Relaxed structures: Pb5S2Se2Te

The S and Se atoms of Pb5S2Se2Te were arranged in different patterns on the sites that they share. All patterns used one cell of 20 atoms with 8 of these sites, and the atoms and the lattice relaxed.

Pb5S2Se2Te (I4mm), I4mm order with 60% unlike pairs, relaxed in PBEsol (VASP):
{"group": "I4mm", "cell": {"a": 4.317, "c": 30.636}, "sites": [["Pb", "2a", 0, 0, 0.0037], ["Pb", "2a", 0, 0, 0.2013], ["Pb", "2a", 0, 0, 0.4095], ["Pb", "2a", 0, 0, 0.6027], ["Pb", "2a", 0, 0, 0.7931], ["S", "2a", 0, 0, 0.5022], ["S", "2a", 0, 0, 0.6965], ["Se", "2a", 0, 0, 0.0989], ["Se", "2a", 0, 0, 0.2967], ["Te", "2a", 0, 0, 0.8954]]}

Pb5S2Se2Te (I4mm), I4mm order with 40% unlike pairs, relaxed in PBEsol (VASP):
{"group": "I4mm", "cell": {"a": 4.312, "c": 30.977}, "sites": [["Pb", "2a", 0, 0, 0.0047], ["Pb", "2a", 0, 0, 0.2043], ["Pb", "2a", 0, 0, 0.4111], ["Pb", "2a", 0, 0, 0.6007], ["Pb", "2a", 0, 0, 0.7948], ["S", "2a", 0, 0, 0.2937], ["S", "2a", 0, 0, 0.5018], ["Se", "2a", 0, 0, 0.0977], ["Se", "2a", 0, 0, 0.6961], ["Te", "2a", 0, 0, 0.8951]]}

Pb5S2Se2Te (I4mm), I4mm order with 20% unlike pairs, relaxed in PBEsol (VASP):
{"group": "I4mm", "cell": {"a": 4.32, "c": 30.646}, "sites": [["Pb", "2a", 0, 0, 0.0066], ["Pb", "2a", 0, 0, 0.2004], ["Pb", "2a", 0, 0, 0.4092], ["Pb", "2a", 0, 0, 0.5994], ["Pb", "2a", 0, 0, 0.7955], ["S", "2a", 0, 0, 0.0977], ["S", "2a", 0, 0, 0.5021], ["Se", "2a", 0, 0, 0.2965], ["Se", "2a", 0, 0, 0.6956], ["Te", "2a", 0, 0, 0.8971]]}
